Relaxed structures: BaMoO3

The amount of K in BaMoO3 was varied, by putting it in place of one Ba atom in cells of 40 and 20 atoms. In each cell the atoms and the lattice relaxed.

BaMoO3 (Pm-3m), relaxed in LDA (GPAW):
{"group": "Pm-3m", "cell": {"a": 3.975}, "sites": [["Ba", "1a", 0, 0, 0], ["Mo", "1b", 0.5, 0.5, 0.5], ["O", "3c", 0, 0.5, 0.5]]}

K substituting for Ba in BaMoO3 (Pm-3m), 12.5% K, relaxed in r2SCAN (our DFT code):
{"group": "Pm-3m", "cell": {"a": 8.048}, "sites": [["Ba", "1b", 0.5, 0.5, 0.5], ["Ba", "3c", 0, 0.5, 0.5], ["Ba", "3d", 0, 0, 0.5], ["K", "1a", 0, 0, 0], ["Mo", "8g", 0.248, 0.248, 0.248], ["O", "12i", 0, 0.2503, 0.2503], ["O", "12j", 0.2494, 0.2494, 0.5]]}

K substituting for Ba in BaMoO3 (Pm-3m), 12.5% K, relaxed in PBEsol (our DFT code):
{"group": "Pm-3m", "cell": {"a": 7.995}, "sites": [["Ba", "1b", 0.5, 0.5, 0.5], ["Ba", "3c", 0, 0.5, 0.5], ["Ba", "3d", 0, 0, 0.5], ["K", "1a", 0, 0, 0], ["Mo", "8g", 0.2484, 0.2484, 0.2484], ["O", "12i", 0, 0.2505, 0.2505], ["O", "12j", 0.2496, 0.2496, 0.5]]}

K substituting for Ba in BaMoO3 (Pm-3m), 12.5% K, relaxed in r2SCAN+SOC (our DFT code):
{"group": "Pm-3m", "cell": {"a": 8.049}, "sites": [["Ba", "1b", 0.5, 0.5, 0.5], ["Ba", "3c", 0, 0.5, 0.5], ["Ba", "3d", 0, 0, 0.5], ["K", "1a", 0, 0, 0], ["Mo", "8g", 0.2479, 0.2479, 0.2479], ["O", "12i", 0, 0.2502, 0.2502], ["O", "12j", 0.2494, 0.2494, 0.5]]}

K substituting for Ba in BaMoO3 (Pm-3m), 12.5% K, relaxed in HSE06 (our DFT code):
{"group": "Pm-3m", "cell": {"a": 8.002}, "sites": [["Ba", "1b", 0.5, 0.5, 0.5], ["Ba", "3c", 0, 0.5, 0.5], ["Ba", "3d", 0, 0, 0.5], ["K", "1a", 0, 0, 0], ["Mo", "8g", 0.2479, 0.2479, 0.2479], ["O", "12i", 0, 0.2502, 0.2502], ["O", "12j", 0.2494, 0.2494, 0.5]]}

K substituting for Ba in BaMoO3 (Pm-3m), 12.5% K, relaxed in HSE12 (our DFT code):
{"group": "Pm-3m", "cell": {"a": 7.985}, "sites": [["Ba", "1b", 0.5, 0.5, 0.5], ["Ba", "3c", 0, 0.5, 0.5], ["Ba", "3d", 0, 0, 0.5], ["K", "1a", 0, 0, 0], ["Mo", "8g", 0.2478, 0.2478, 0.2478], ["O", "12i", 0, 0.2501, 0.2501], ["O", "12j", 0.2493, 0.2493, 0.5]]}

K substituting for Ba in BaMoO3 (Pm-3m), 25% K, relaxed in r2SCAN (our DFT code):
{"group": "Im-3m", "cell": {"a": 8.022}, "sites": [["Ba", "6b", 0, 0, 0.5], ["K", "2a", 0, 0, 0], ["Mo", "8c", 0.25, 0.25, 0.25], ["O", "24h", 0, 0.251, 0.251]]}

K substituting for Ba in BaMoO3 (Pm-3m), 25% K, relaxed in PBEsol (our DFT code):
{"group": "Im-3m", "cell": {"a": 7.972}, "sites": [["Ba", "6b", 0, 0, 0.5], ["K", "2a", 0, 0, 0], ["Mo", "8c", 0.25, 0.25, 0.25], ["O", "24h", 0, 0.2511, 0.2511]]}

K substituting for Ba in BaMoO3 (Pm-3m), 25% K, relaxed in LDA (GPAW):
{"group": "Im-3m", "cell": {"a": 7.898}, "sites": [["Ba", "6b", 0, 0, 0.5], ["K", "2a", 0, 0, 0], ["Mo", "8c", 0.25, 0.25, 0.25], ["O", "24h", 0, 0.2508, 0.2508]]}

K substituting for Ba in BaMoO3 (Pm-3m), 25% K, relaxed in r2SCAN+SOC (our DFT code):
{"group": "Im-3m", "cell": {"a": 8.022}, "sites": [["Ba", "6b", 0, 0, 0.5], ["K", "2a", 0, 0, 0], ["Mo", "8c", 0.25, 0.25, 0.25], ["O", "24h", 0, 0.251, 0.251]]}

K substituting for Ba in BaMoO3 (Pm-3m), 25% K, relaxed in HSE06 (our DFT code):
{"group": "Im-3m", "cell": {"a": 7.976}, "sites": [["Ba", "6b", 0, 0, 0.5], ["K", "2a", 0, 0, 0], ["Mo", "8c", 0.25, 0.25, 0.25], ["O", "24h", 0, 0.251, 0.251]]}

K substituting for Ba in BaMoO3 (Pm-3m), 25% K, relaxed in HSE12 (our DFT code):
{"group": "Im-3m", "cell": {"a": 7.959}, "sites": [["Ba", "6b", 0, 0, 0.5], ["K", "2a", 0, 0, 0], ["Mo", "8c", 0.25, 0.25, 0.25], ["O", "24h", 0, 0.2509, 0.2509]]}
